RhCu2Al2 (R3m)

This crystal was derived from NiCu2Al2 (R3m; itself made from Al by substitution) by replacing Ni by Rh.

We optimised the atoms and lattice with plane-wave PBEsol in VASP, keeping the symmetry. For comparison we relaxed it with the machine-learned potential SevenNet-l3i5.

Computing times, on virtual CPUs of a shared Intel Xeon server
Method | k-points | One run
PBEsol (VASP) | 17×17×17 | 3.3 min on 2 CPUs
LAK (VASP) | 17×17×17 | 8.7 min on 4 CPUs
SevenNet-l3i5 | n/a | under 1 s on 1 CPU
One run is the wall time to compute the 5-atom cell from scratch, at fixed geometry with those k-points, plus any analysis of its bands, orbitals and charges, which differs between methods.

The density of states is a broadened average over interpolated bands, and can be 20% or more from the value at the Fermi level itself.

data_RhCu2Al2
_symmetry_space_group_name_H-M 'R3m'
_symmetry_Int_Tables_number 160
_cell_length_a 2.749
_cell_length_b 2.749
_cell_length_c 30.449
_cell_angle_alpha 90
_cell_angle_beta 90
_cell_angle_gamma 120
loop_
_atom_site_label
_atom_site_fract_x
_atom_site_fract_y
_atom_site_fract_z
Al1 0 0 0.5992
Al2 0 0 0.4001
Rh1 0 0 0.2019
Cu1 0 0 0.9997
Cu2 0 0 0.799

At 0 K, SevenNet-l3i5 finds no imaginary vibration in a supercell of 80 atoms.

Formation energy (eV/atom): PBEsol gives −0.202, SevenNet-l3i5 gives −0.242
Volume per atom (Å³): PBEsol gives 13.28, SevenNet-l3i5 gives 13.81
Bulk modulus (GPa): SevenNet-l3i5 gives 148
Density of states at E_F (states/eV per atom): PBEsol gives 0.46

It has no band gap in PBEsol.